Relaxed structures: TiPd2

In TiPd2, every Ti atom was replaced by Zr, Hf or Ta. Each began in the structure of TiPd2, and the atoms and the lattice relaxed within its symmetry.

TiPd2 (I4/mmm), relaxed in WC (SIESTA):
{"group": "I4/mmm", "cell": {"a": 3.237, "c": 8.577}, "sites": [["Pd", "4e", 0, 0, 0.3419], ["Ti", "2a", 0, 0, 0]]}

ZrPd2 (I4/mmm), relaxed in N12 (VASP):
{"group": "I4/mmm", "cell": {"a": 3.432, "c": 8.63}, "sites": [["Pd", "4e", 0, 0, 0.3369], ["Zr", "2a", 0, 0, 0]]}

ZrPd2 (I4/mmm), relaxed in r2SCAN+D3(BJ)-ATM (our DFT code):
{"group": "I4/mmm", "cell": {"a": 3.434, "c": 8.662}, "sites": [["Pd", "4e", 0, 0, 0.3374], ["Zr", "2a", 0, 0, 0]]}

ZrPd2 (I4/mmm), relaxed in HSE06 (our DFT code):
{"group": "I4/mmm", "cell": {"a": 3.44, "c": 8.678}, "sites": [["Pd", "4e", 0, 0, 0.3382], ["Zr", "2a", 0, 0, 0]]}

ZrPd2 (I4/mmm), relaxed in WC (SIESTA):
{"group": "I4/mmm", "cell": {"a": 3.42, "c": 8.625}, "sites": [["Pd", "4e", 0, 0, 0.3369], ["Zr", "2a", 0, 0, 0]]}

HfPd2 (I4/mmm), relaxed in N12 (VASP):
{"group": "I4/mmm", "cell": {"a": 3.39, "c": 8.644}, "sites": [["Hf", "2a", 0, 0, 0], ["Pd", "4e", 0, 0, 0.3385]]}

HfPd2 (I4/mmm), relaxed in r2SCAN+D3(BJ)-ATM (our DFT code):
{"group": "I4/mmm", "cell": {"a": 3.397, "c": 8.687}, "sites": [["Hf", "2a", 0, 0, 0], ["Pd", "4e", 0, 0, 0.3385]]}

HfPd2 (I4/mmm), relaxed in WC (SIESTA):
{"group": "I4/mmm", "cell": {"a": 3.386, "c": 8.644}, "sites": [["Hf", "2a", 0, 0, 0], ["Pd", "4e", 0, 0, 0.338]]}

TaPd2 (I4/mmm), relaxed in N12 (VASP):
{"group": "I4/mmm", "cell": {"a": 3.349, "c": 8.367}, "sites": [["Pd", "4e", 0, 0, 0.3372], ["Ta", "2a", 0, 0, 0]]}

TaPd2 (I4/mmm), relaxed in LDA (GPAW):
{"group": "I4/mmm", "cell": {"a": 3.313, "c": 8.294}, "sites": [["Pd", "4e", 0, 0, 0.3366], ["Ta", "2a", 0, 0, 0]]}

TaPd2 (I4/mmm), relaxed in r2SCAN+D3(BJ)-ATM (our DFT code):
{"group": "I4/mmm", "cell": {"a": 3.347, "c": 8.397}, "sites": [["Pd", "4e", 0, 0, 0.3372], ["Ta", "2a", 0, 0, 0]]}

TaPd2 (I4/mmm), relaxed in HSE06 (our DFT code):
{"group": "I4/mmm", "cell": {"a": 3.348, "c": 8.411}, "sites": [["Pd", "4e", 0, 0, 0.3377], ["Ta", "2a", 0, 0, 0]]}

TaPd2 (I4/mmm), relaxed in WC (SIESTA):
{"group": "I4/mmm", "cell": {"a": 3.338, "c": 8.384}, "sites": [["Pd", "4e", 0, 0, 0.3367], ["Ta", "2a", 0, 0, 0]]}

ZrPd2 (I4/mmm), held on the lattice of TiPd2, relaxed in r2SCAN (our DFT code):
{"group": "I4/mmm", "cell": {"a": 3.247, "c": 8.668}, "sites": [["Pd", "4e", 0, 0, 0.3364], ["Zr", "2a", 0, 0, 0]]}

ZrPd2 (I4/mmm), held on the lattice of TiPd2, relaxed in PBEsol (our DFT code):
{"group": "I4/mmm", "cell": {"a": 3.229, "c": 8.582}, "sites": [["Pd", "4e", 0, 0, 0.3361], ["Zr", "2a", 0, 0, 0]]}

ZrPd2 (I4/mmm), held on the lattice of TiPd2, relaxed in N12 (VASP):
{"group": "I4/mmm", "cell": {"a": 3.237, "c": 8.621}, "sites": [["Pd", "4e", 0, 0, 0.336], ["Zr", "2a", 0, 0, 0]]}

ZrPd2 (I4/mmm), held on the lattice of TiPd2, relaxed in r2SCAN+D3(BJ)-ATM (our DFT code):
{"group": "I4/mmm", "cell": {"a": 3.237, "c": 8.646}, "sites": [["Pd", "4e", 0, 0, 0.3363], ["Zr", "2a", 0, 0, 0]]}

ZrPd2 (I4/mmm), held on the lattice of TiPd2, relaxed in HSE06 (our DFT code):
{"group": "I4/mmm", "cell": {"a": 3.227, "c": 8.739}, "sites": [["Pd", "4e", 0, 0, 0.3373], ["Zr", "2a", 0, 0, 0]]}

ZrPd2 (I4/mmm), held on the lattice of TiPd2, relaxed in WC (SIESTA):
{"group": "I4/mmm", "cell": {"a": 3.237, "c": 8.577}, "sites": [["Pd", "4e", 0, 0, 0.3358], ["Zr", "2a", 0, 0, 0]]}
